Relaxed structures: MgSc3Ru2

Films of MgSc3Ru2 with (110) faces were cut to different thicknesses. Each has the bulk's composition, and bare surfaces. The in-plane lattice was held at the bulk's, and all atoms relaxed.

MgSc3Ru2 (P4/mmm), relaxed in r2SCAN:
{"group": "P4/mmm", "cell": {"a": 3.236, "c": 10.832}, "sites": [["Mg", "1d", 0.5, 0.5, 0.5], ["Ru", "2h", 0.5, 0.5, 0.152], ["Sc", "1a", 0, 0, 0], ["Sc", "2g", 0, 0, 0.2847]]}

MgSc3Ru2 (P4/mmm), relaxed in r2SCAN+D3(BJ)-ATM:
{"group": "P4/mmm", "cell": {"a": 3.227, "c": 10.745}, "sites": [["Mg", "1d", 0.5, 0.5, 0.5], ["Ru", "2h", 0.5, 0.5, 0.1527], ["Sc", "1a", 0, 0, 0], ["Sc", "2g", 0, 0, 0.2864]]}

The (110) surface of MgSc3Ru2 (P4/mmm), 4.5 Å film, relaxed in r2SCAN:
12
Lattice="10.8318 0 0 0 4.5766 0 0 0 15.2653" pbc="T T F"
Sc 0 2.288 6.493
Sc 3.023 2.288 6.478
Sc 7.809 2.288 6.478
Mg 5.416 0 6.598
Ru 1.642 0 6.669
Ru 9.19 0 6.669
Ru 1.642 2.288 8.596
Ru 9.19 2.288 8.596
Mg 5.416 2.288 8.667
Sc 0 0 8.772
Sc 3.023 0 8.787
Sc 7.809 0 8.787

The (110) surface of MgSc3Ru2 (P4/mmm), 4.5 Å film, relaxed in PBEsol:
12
Lattice="10.7741 0 0 0 4.5306 0 0 0 15.2653" pbc="T T F"
Sc 0 2.265 6.488
Sc 3.004 2.265 6.483
Sc 7.771 2.265 6.483
Mg 5.387 0 6.59
Ru 1.625 0 6.689
Ru 9.149 0 6.689
Ru 1.625 2.265 8.577
Ru 9.149 2.265 8.577
Mg 5.387 2.265 8.675
Sc 0 0 8.777
Sc 3.004 0 8.782
Sc 7.771 0 8.782

The (110) surface of MgSc3Ru2 (P4/mmm), 4.5 Å film, relaxed in r2SCAN+D3(BJ)-ATM:
12
Lattice="10.7447 0 0 0 4.5635 0 0 0 15.2653" pbc="T T F"
Sc 0 2.282 6.494
Sc 3.016 2.282 6.473
Sc 7.728 2.282 6.473
Mg 5.372 0 6.596
Ru 1.64 0 6.666
Ru 9.105 0 6.666
Ru 1.64 2.282 8.599
Ru 9.105 2.282 8.599
Mg 5.372 2.282 8.669
Sc 0 0 8.772
Sc 3.016 0 8.792
Sc 7.728 0 8.792

The (110) surface of MgSc3Ru2 (P4/mmm), 6.8 Å film, relaxed in r2SCAN:
18
Lattice="10.8318 0 0 0 4.5766 0 0 0 17.5306" pbc="T T F"
Sc 3.04 2.288 6.438
Sc 7.792 2.288 6.438
Sc 0 2.288 6.547
Ru 1.635 0 6.621
Mg 5.416 0 6.558
Ru 9.197 0 6.621
Sc 0 0 8.765
Sc 3.106 0 8.765
Sc 7.726 0 8.765
Ru 1.681 2.288 8.765
Mg 5.416 2.288 8.765
Ru 9.151 2.288 8.765
Ru 1.635 0 10.91
Ru 9.197 0 10.91
Mg 5.416 0 10.973
Sc 0 2.288 10.984
Sc 3.04 2.288 11.093
Sc 7.792 2.288 11.093

The (110) surface of MgSc3Ru2 (P4/mmm), 6.8 Å film, relaxed in PBEsol:
18
Lattice="10.7741 0 0 0 4.5306 0 0 0 17.5306" pbc="T T F"
Sc 3.006 2.265 6.45
Sc 7.768 2.265 6.45
Mg 5.387 0 6.554
Sc 0 2.265 6.558
Ru 1.622 0 6.651
Ru 9.152 0 6.651
Sc 0 0 8.765
Sc 3.096 0 8.765
Sc 7.678 0 8.765
Ru 1.666 2.265 8.765
Mg 5.387 2.265 8.765
Ru 9.108 2.265 8.765
Ru 1.622 0 10.879
Ru 9.152 0 10.879
Mg 5.387 0 10.977
Sc 0 2.265 10.973
Sc 3.006 2.265 11.081
Sc 7.768 2.265 11.081

The (110) surface of MgSc3Ru2 (P4/mmm), 6.8 Å film, relaxed in r2SCAN+D3(BJ)-ATM:
18
Lattice="10.7447 0 0 0 4.5635 0 0 0 17.5306" pbc="T T F"
Sc 3.034 2.282 6.437
Sc 7.711 2.282 6.437
Sc 0 2.282 6.546
Ru 1.631 0 6.62
Mg 5.372 0 6.555
Ru 9.113 0 6.62
Sc 0 0 8.765
Sc 3.098 0 8.765
Sc 7.647 0 8.765
Ru 1.675 2.282 8.765
Mg 5.372 2.282 8.765
Ru 9.07 2.282 8.765
Ru 1.631 0 10.91
Ru 9.113 0 10.91
Mg 5.372 0 10.975
Sc 0 2.282 10.985
Sc 3.034 2.282 11.094
Sc 7.711 2.282 11.094

The (110) surface of MgSc3Ru2 (P4/mmm), 9.1 Å film, relaxed in r2SCAN:
24
Lattice="10.8318 0 0 0 4.5766 0 0 0 19.7959" pbc="T T F"
Sc 3.04 2.288 6.45
Sc 7.792 2.288 6.45
Mg 5.416 0 6.51
Ru 1.609 0 6.623
Ru 9.223 0 6.623
Sc 0 2.288 6.559
Sc 3.114 0 8.734
Sc 7.718 0 8.734
Mg 5.416 2.288 8.716
Sc 0 0 8.785
Ru 1.679 2.288 8.75
Ru 9.153 2.288 8.75
Ru 1.679 0 11.045
Ru 9.153 0 11.045
Sc 0 2.288 11.011
Mg 5.416 0 11.08
Sc 3.114 2.288 11.062
Sc 7.718 2.288 11.062
Sc 0 0 13.236
Ru 1.609 2.288 13.173
Ru 9.223 2.288 13.173
Sc 3.04 0 13.346
Sc 7.792 0 13.346
Mg 5.416 2.288 13.286

The (110) surface of MgSc3Ru2 (P4/mmm), 9.1 Å film, relaxed in PBEsol:
24
Lattice="10.7741 0 0 0 4.5306 0 0 0 19.7959" pbc="T T F"
Mg 5.387 0 6.515
Sc 3.005 2.265 6.474
Sc 7.769 2.265 6.474
Sc 0 2.265 6.584
Ru 1.593 0 6.667
Ru 9.181 0 6.667
Sc 3.102 0 8.742
Sc 7.672 0 8.742
Mg 5.387 2.265 8.722
Sc 0 0 8.802
Ru 1.667 2.265 8.76
Ru 9.107 2.265 8.76
Ru 1.667 0 11.036
Ru 9.107 0 11.036
Sc 0 2.265 10.994
Mg 5.387 0 11.074
Sc 3.102 2.265 11.054
Sc 7.672 2.265 11.054
Ru 1.593 2.265 13.129
Ru 9.181 2.265 13.129
Sc 0 0 13.212
Sc 3.005 0 13.322
Sc 7.769 0 13.322
Mg 5.387 2.265 13.281

The (110) surface of MgSc3Ru2 (P4/mmm), 9.1 Å film, relaxed in r2SCAN+D3(BJ)-ATM:
24
Lattice="10.7447 0 0 0 4.5635 0 0 0 19.7959" pbc="T T F"
Mg 5.372 0 6.511
Sc 3.033 2.282 6.451
Sc 7.711 2.282 6.451
Ru 1.606 0 6.624
Ru 9.139 0 6.624
Sc 0 2.282 6.566
Sc 3.107 0 8.738
Sc 7.638 0 8.738
Mg 5.372 2.282 8.716
Sc 0 0 8.79
Ru 1.673 2.282 8.754
Ru 9.071 2.282 8.754
Ru 1.673 0 11.042
Ru 9.071 0 11.042
Sc 0 2.282 11.006
Mg 5.372 0 11.08
Sc 3.107 2.282 11.058
Sc 7.638 2.282 11.058
Sc 0 0 13.23
Ru 1.606 2.282 13.171
Ru 9.139 2.282 13.171
Sc 3.033 0 13.345
Sc 7.711 0 13.345
Mg 5.372 2.282 13.285
